Relaxed structures: HfZrS3Se

In HfZrS3Se, one S atom in 12 (site 3 of 3) was replaced by P or Cl. All runs used one cell of 24 atoms, in which the atoms and the lattice relaxed.

P substituting for S (site 3 of 3) in HfZrS3Se (Pm), 1 in 12, relaxed in PBE+D3(BJ) (VASP):
24
Lattice="-5.799 0 6.3022 5.7868 0 6.2922 -5.7929 7.2763 0.005" pbc="T T T"
S -4.306 5.449 2.138
Hf 0.045 0 3.111
Hf -5.741 3.626 3.14
Se -1.598 1.827 4.185
Se -7.39 5.45 4.19
Se -1.604 5.459 4.178
S -4.332 0 5.214
S 1.471 0 5.236
S -4.329 3.637 5.229
S 1.464 3.639 5.224
Zr -5.778 1.79 6.342
Zr 0.03 1.828 6.301
Zr -5.762 5.449 6.306
Zr 0.015 5.486 6.337
S -1.433 0 7.35
P 4.298 0 7.352
S -7.224 3.647 7.377
S -1.431 3.629 7.372
S -4.312 1.827 8.435
S 1.481 1.808 8.415
S -4.312 5.468 8.42
Hf 0.028 0 9.421
Hf -5.747 3.65 9.437
Se -1.61 1.817 10.475

Cl substituting for S (site 3 of 3) in HfZrS3Se (Pm), 1 in 12, spin-polarized, relaxed in PBE+D3(BJ) (VASP):
24
Lattice="-5.8754 0 6.2723 5.8929 0 6.2892 -5.8842 7.2697 -0.0085" pbc="T T T"
S -4.408 5.474 2.099
Hf -5.847 3.659 3.089
Hf 0.099 0 3.224
Se -1.605 1.796 4.16
Se -1.591 5.442 4.197
Se -7.489 5.473 4.151
S -4.402 0 5.223
S 1.494 0 5.239
S 1.502 3.599 5.199
S -4.382 3.671 5.191
Zr -5.769 1.91 6.214
Zr 0.115 5.359 6.223
Zr -0.009 1.804 6.328
Zr -5.893 5.465 6.319
S -7.323 3.612 7.322
S -1.439 3.657 7.33
S -1.462 0 7.375
Cl 4.446 0 7.351
S -4.399 1.796 8.38
S 1.488 1.821 8.394
S -4.396 5.449 8.385
Hf 0.06 0 9.414
Hf -5.839 3.611 9.37
Se -1.583 1.827 10.478
